NaCr3Fe2O8 (R-3m)

The starting structure is that of LiV3Zn2O8 (C2/m), with V replaced by Cr, Li replaced by Na, and Zn replaced by Fe.

Method
VASP relaxed the atoms and the lattice in PBE+U, with PBE PAW potentials (O, Na_pv, Cr_pv, Fe_pv), a 520 eV cutoff, Gaussian smearing of 0.05 eV, U = 3.7 eV on Cr d, U = 5.3 eV on Fe d and 5×5×5 k-points along the computed cell's own vectors. r2SCAN was run once at that geometry, with no U, from the same starting spins. Its potential for Cr has the 3p shell in the core. The spins are collinear and spin–orbit coupling is left out, so no moment has an orbital part. An atom's moment is the part within a sphere round it, so the atoms' moments needn't add up to the cell's. In a test, such moments on V to Ni lay typically 0.2 to 0.4 μB from measured ordered moments. In a test, a search of spin orders like the one below ended with antiparallel spins for three in four known antiferromagnets, and with parallel ones for seven in eight ferromagnets.

Computing times, on virtual CPUs of a shared server
Method | k-points | Work | Runs | Total CPU time
PBE+U (VASP) | 5×5×5 | 1 cell of 14 atoms, relaxed | 8 | 2.5 h
r2SCAN (VASP) | 5×5×5 | 1 cell of 14 atoms, fixed geometry | 1 | 15 min
A total includes any relaxation, mostly from another method's geometry, and further runs for band edges, spin states, other properties or references, whose cells and meshes can differ.

The PBE+U formation energy is against the pure elements, each relaxed by the same method but with no U on Cr or Fe. It includes the fitted corrections of Wang et al. (2021) that the Materials Project uses: −0.687 eV for each O, −1.999 eV for each Cr and −2.256 eV for each Fe. In a test on known compounds, such values lay typically 0.05 eV per atom from measured enthalpies, and over 0.18 in one case of ten. It doesn't show whether the crystal is stable against other compounds.

Results
Net spin moment of the 14-atom cell: PBE+U gives 1.00 μB, r2SCAN gives 1.00 μB
Formation energy: PBE+U gives −2.059 eV/atom
Volume: PBE+U gives 11.01 Å³ per atom

In PBE+U the state given has antiparallel spins that don't cancel, and a gap at the computed k-points. Its spins started with sizes of 4 μB on Cr and 5 μB on Fe. The crystal was first relaxed from a start with parallel spins, and two other patterns of signs were then tried at that geometry. The lower lay 86 meV per atom of Cr or Fe below the first state, so it was relaxed in its turn and is the one given. The first had parallel spins, with a net moment of 19.00 μB for this cell. An order that wasn't tried may lie lower. The relaxation kept the symmetry of the atoms and their starting spins. Any distortions of under 0.02 Å were then averaged out. The crystal started in the space group C2/m and ended in R-3m. That change may belong to this one state at 0 K, and need not be seen in a sample.

Structure
The crystal is trigonal, R-3m (No. 166, hexagonal axes), with a = 6.005 Å, c = 14.803 Å. These and the sites are of the conventional cell, and the computed one has 14 atoms.

Element | Site | Position | Spin moment in PBE+U (μB) | Spin moment in r2SCAN (μB)
O | 6c | 0, 0, 0.2567 | 0.10 | 0.09
O | 18h | 0.1706, 0.3412, 0.0714 | 0.16 | 0.18
Na | 3b | 0, 0, 1/2 | 0.01 | 0.01
Cr | 9e | 0, 1/2, 0 | −2.86 | −2.76
Fe | 6c | 0, 0, 0.1174 | 4.19 | 3.95